Relaxed structures: Ba3MgTaNbO9

One point defect at a time was put into Ba3MgTaNbO9: Ba vacancy (site 1 of 3); Ba vacancy (site 2 of 3); Ba interstitial. The perfect cell has 30 atoms. Its lattice was held, and the atoms relaxed.

Ba3MgTaNbO9 (P3m1), relaxed in r2SCAN+D3(BJ):
{"group": "P3m1", "cell": {"a": 5.764, "c": 7.078}, "sites": [["Ba", "1a", 0, 0, 0.0002], ["Ba", "1b", "1/3", "2/3", 0.6637], ["Ba", "1c", "2/3", "1/3", 0.3335], ["Mg", "1a", 0, 0, 0.4974], ["Nb", "1c", "2/3", "1/3", 0.8203], ["O", "3d", 0.0013, 0.5006, 0.0003], ["O", "3d", 0.1715, 0.3431, 0.3257], ["O", "3d", 0.343, 0.1715, 0.6746], ["Ta", "1b", "1/3", "2/3", 0.1765]]}

A neutral Ba vacancy (site 1 of 3) in Ba3MgTaNbO9 (P3m1), 30-atom cell, spin-polarized, relaxed in r2SCAN:
29
Lattice="5.7833 0 0 -2.8916 5.0084 0 0 0 14.2037" pbc="T T T"
Nb 2.892 1.669 1.287
O 1.488 0.859 2.309
O 4.295 0.859 2.309
O 2.892 3.29 2.309
Ba 0 3.339 2.354
Mg 0 0 3.576
O 0 1.774 4.741
O -1.355 4.121 4.741
O 1.355 4.121 4.741
Ba 2.892 1.669 4.812
Ta 0 3.339 6.023
O -1.433 2.511 7.079
O 1.433 2.511 7.079
O 0 4.994 7.079
Nb 2.892 1.67 8.403
O 1.522 0.879 9.444
O 4.261 0.879 9.444
O 2.892 3.251 9.444
Ba 0 3.339 9.473
Mg 0 0 10.59
Ba 2.892 1.669 11.842
O 0 1.721 11.885
O -1.401 4.148 11.885
O 1.401 4.148 11.885
Ta 0 3.339 12.938
Ba 0 0 14.181
O -1.439 2.508 14.2
O 1.439 2.508 14.2
O 0 5.001 14.2

A neutral Ba vacancy (site 1 of 3) in Ba3MgTaNbO9 (P3m1), 30-atom cell, spin-polarized, relaxed in PBEsol:
29
Lattice="5.751 0 0 -2.8755 4.9805 0 0 0 14.1264" pbc="T T T"
Nb 2.875 1.66 1.281
O 1.475 0.851 2.301
O 4.276 0.851 2.301
O 2.875 3.278 2.301
Ba 0 3.32 2.376
Mg 0 0 3.598
O 0 1.753 4.718
O -1.357 4.104 4.718
O 1.357 4.104 4.718
Ba 2.875 1.66 4.779
Ta 0 3.32 5.912
O -1.433 2.493 7.055
O 1.433 2.493 7.055
O 0 4.975 7.055
Nb 2.875 1.66 8.303
O 1.512 0.873 9.398
O 4.238 0.873 9.398
O 2.875 3.234 9.398
Ba 0 3.32 9.39
Mg 0 0 10.54
O 0 1.703 11.819
Ba 2.875 1.66 11.761
O -1.401 4.129 11.819
O 1.401 4.129 11.819
Ta 0 3.32 12.871
Ba 0 0 14.12
O -1.433 2.493 14.124
O 1.433 2.493 14.124
O 0 4.976 14.124

A neutral Ba vacancy (site 1 of 3) in Ba3MgTaNbO9 (P3m1), 30-atom cell, spin-polarized, relaxed in r2SCAN+D3(BJ):
29
Lattice="5.7642 0 0 -2.8821 4.992 0 0 0 14.1568" pbc="T T T"
Nb 2.882 1.664 1.283
O 1.48 0.855 2.305
O 4.284 0.855 2.305
Ba 0 3.328 2.35
O 2.882 3.283 2.305
Mg 0 0 3.567
O 0 1.763 4.725
O -1.355 4.11 4.725
O 1.355 4.11 4.725
Ba 2.882 1.664 4.791
Ta 0 3.328 5.996
O -1.431 2.502 7.058
O 1.431 2.502 7.058
O 0 4.98 7.058
Nb 2.882 1.664 8.368
O 1.513 0.874 9.414
O 4.251 0.874 9.414
O 2.882 3.244 9.414
Ba 0 3.328 9.44
Mg 0 0 10.556
O 0 1.712 11.844
Ba 2.882 1.664 11.799
O -1.4 4.136 11.844
O 1.4 4.136 11.844
Ta 0 3.328 12.894
Ba 0 0 14.136
O -1.435 2.5 14.154
O 1.435 2.499 14.154
O 0 4.985 14.154

A neutral Ba vacancy (site 2 of 3) in Ba3MgTaNbO9 (P3m1), 30-atom cell, spin-polarized, relaxed in r2SCAN:
29
Lattice="5.7833 0 0 -2.8916 5.0084 0 0 0 14.2037" pbc="T T T"
Ba 5.782 0.001 0.082
Nb 2.889 1.671 1.267
O 1.5 0.865 2.309
O 4.284 0.866 2.309
O 2.892 3.277 2.309
Mg 0.001 0 3.551
Ba 2.892 1.669 4.651
O 0 1.681 4.837
O -1.435 4.168 4.837
O 1.436 4.168 4.837
Ta 0 3.339 5.755
Ba 0 0 7.111
O -1.441 2.507 7.108
O 1.442 2.507 7.108
O 0 5.003 7.108
Nb 2.892 1.669 8.341
O 1.494 0.862 9.415
O 4.29 0.862 9.415
O 2.892 3.284 9.415
Ba 0 3.339 9.488
Mg 0 0 10.684
Ba 2.891 1.67 11.808
O 0 1.728 11.906
O -1.395 4.144 11.906
O 1.395 4.144 11.906
Ta -0.001 3.339 13.024
O 2.892 0.027 14.159
O 1.471 2.49 14.159
O 4.314 2.49 14.159

A neutral Ba vacancy (site 2 of 3) in Ba3MgTaNbO9 (P3m1), 30-atom cell, spin-polarized, relaxed in PBEsol:
29
Lattice="5.751 0 0 -2.8755 4.9805 0 0 0 14.1264" pbc="T T T"
Ba 0 0 0.101
Nb 2.875 1.66 1.285
O 1.482 0.856 2.289
O 4.269 0.856 2.289
O 2.876 3.269 2.289
Mg 0 0 3.516
Ba 2.876 1.66 4.619
O 0 1.663 4.817
O -1.436 4.149 4.817
O 1.436 4.149 4.817
Ta 0 3.32 5.739
Ba 0 0 7.074
O -1.433 2.493 7.074
O 1.432 2.493 7.074
O 0 4.974 7.074
Nb 2.876 1.66 8.295
O 1.48 0.855 9.365
O 4.271 0.855 9.365
Ba 0 3.32 9.448
O 2.875 3.271 9.365
Mg 0 0 10.623
O 0 1.716 11.825
Ba 2.875 1.66 11.753
O -1.39 4.123 11.825
O 1.39 4.123 11.825
Ta 0 3.32 12.972
O 2.875 0.031 14.068
O 1.464 2.475 14.068
O 4.287 2.475 14.068

A neutral Ba interstitial in Ba3MgTaNbO9 (P3m1), 30-atom cell, relaxed in r2SCAN:
31
Lattice="5.7833 0 0 -2.8916 5.0084 0 0 0 14.2037" pbc="T T T"
O 1.434 2.466 0.014
O 4.349 2.466 0.014
Nb 2.892 1.584 1.207
O 1.483 0.749 2.19
O 4.301 0.749 2.19
O 2.892 3.18 2.212
Ba 0 3.195 2.273
Mg 2.892 4.879 3.256
O -1.317 3.935 4.419
O 1.317 3.935 4.419
Ba 2.892 1.337 4.555
O 0 1.476 4.58
Ta 0 3.093 5.669
Ba 2.892 4.337 6.139
O 1.519 2.356 6.758
O 4.264 2.356 6.758
O 0 4.708 6.95
Ba 0 1.061 8.268
Nb 2.892 1.859 8.392
O 2.892 3.525 9.215
Ba 0 3.754 9.703
O 1.65 0.946 9.863
O 4.133 0.946 9.863
Mg 0 0.012 10.943
Ba 2.892 1.68 11.945
O -1.423 4.046 11.941
O 1.423 4.046 11.941
O 0 1.637 12.044
Ta 0 3.267 13.006
Ba 2.892 4.93 14.193
O 0 4.958 14.152

A neutral Ba interstitial in Ba3MgTaNbO9 (P3m1), 30-atom cell, relaxed in PBEsol:
31
Lattice="5.751 0 0 -2.8755 4.9805 0 0 0 14.1264" pbc="T T T"
O 1.43 2.454 0.014
O 4.321 2.454 0.014
Nb 2.875 1.574 1.199
O 1.469 0.743 2.182
O 4.282 0.743 2.182
O 2.875 3.167 2.205
Ba 0 3.177 2.265
Mg 2.875 4.854 3.248
O -1.307 3.92 4.395
O 1.307 3.92 4.395
Ba 2.875 1.327 4.53
O 0 1.467 4.567
Ta 0 3.077 5.654
Ba 2.875 4.305 6.105
O 1.528 2.344 6.746
O 4.223 2.344 6.746
O 0 4.694 6.936
Ba 0 1.057 8.21
Nb 2.875 1.834 8.332
O 2.875 3.514 9.15
Ba 0 3.734 9.644
O 1.648 0.958 9.803
O 4.103 0.958 9.803
Mg 2.875 4.979 10.861
Ba 2.875 1.667 11.882
O -1.418 4.016 11.858
O 1.418 4.016 11.858
O 0 1.608 11.98
Ta 0 3.245 12.931
O 0 4.933 14.068
Ba 2.875 4.9 14.115
